Computed properties of TiVMn2S8 (P-1)

TiVMn2S8 was derived from TiMnS4 (C2/m) by replacing 50% of the Ti by V in an ordered pattern.

Method
Structure relaxed by r2SCAN+rVV10 in our DFT code. Also run on that structure: the hybrid HSE06 (our DFT code) and BEEF-vdW (VASP).

Computing times, on virtual CPUs of a shared AMD EPYC server
Method | k-points | One run
r2SCAN+rVV10 (our DFT code) | 7×7×6 | 3.4 min on 4 CPUs
r2SCAN+rVV10 (VASP) | 7×7×6 | not given
BEEF-vdW (VASP) | 7×7×6 | not given
r2SCAN (our DFT code) | 7×7×6 | 92 s on 4 CPUs
HSE06 (our DFT code) | 7×7×6 | 2.4 min on 16 CPUs
PBEsol+DMFT (w2dynamics) | 6×6×6 | not given
One run is the wall time to compute the 12-atom cell from scratch, at fixed geometry with those k-points, plus any analysis of its bands, orbitals and charges, which differs between methods. DMFT's k-points and times are for primitive cells, which can have fewer atoms, and one run covers its bands and all the iterations of its loop.

r2SCAN+rVV10 tends to overstate a metal's moments. The formation energy's elemental references include antiferromagnetic fcc Mn and the S8 molecule. HSE06 tends to make a metal's bands too wide and its moments too large, so a GGA is often nearer to measurement. BEEF-vdW is a GGA with nonlocal correlation for dispersion forces, fitted with surface chemistry in mind. The density of states is a broadened average over interpolated bands, and can be 20% or more from the value at the Fermi level itself. The spins were started parallel, and another order may lie lower.

Structure
The crystal is triclinic, P-1 (No. 2), with a = 6.544 Å, b = 6.581 Å, c = 6.691 Å, α = 104.7°, β = 104.8°, γ = 118.4°. Its sites are S 2i (0.204, 0.448, 0.167), 2i (0.204, 0.447, 0.659), 2i (0.282, 0.039, 0.830), 2i (0.284, 0.047, 0.333); V 1h (1/2, 1/2, 1/2); Ti 1e (1/2, 1/2, 0); Mn 1a (0, 0, 0), 1b (0, 0, 1/2).

Properties
Method | Formation energy (eV/atom) | Spin moment per atom (μB) | Volume per atom (Å³) | Density of states within 0.4 eV of E_F (states/eV per atom)
r2SCAN+rVV10 | −1.099 | 0.58 | 18.31 | 0.27
HSE06 | n/a | 0.58 | n/a | 0.09
BEEF-vdW | n/a | 0.58 | n/a | 0.44

It has no band gap in r2SCAN+rVV10, and the states at the Fermi level are mainly S p and V d. It has none in HSE06 either. Dynamical mean-field theory (PBEsol+DMFT in w2dynamics; U = 6 eV and J = 0.76 eV on Mn d; U = 3.7 eV and J = 0.57 eV on Ti d; U = 4.9 eV and J = 0.64 eV on V d; a static U of 3 eV on S p) describes the paramagnet at 600 K. Such results depend on U and J, and some true Mott insulators stay metals. The paramagnet is a metal whose carriers scatter strongly off the large moments of Mn, so no mass enhancement is given. It has unscreened d moments of up to 2.9 μB.

Stability
Its r2SCAN+rVV10 energy of mixing from TiMnS4 and VMnS4 in the C2/m structure is +5 meV/atom.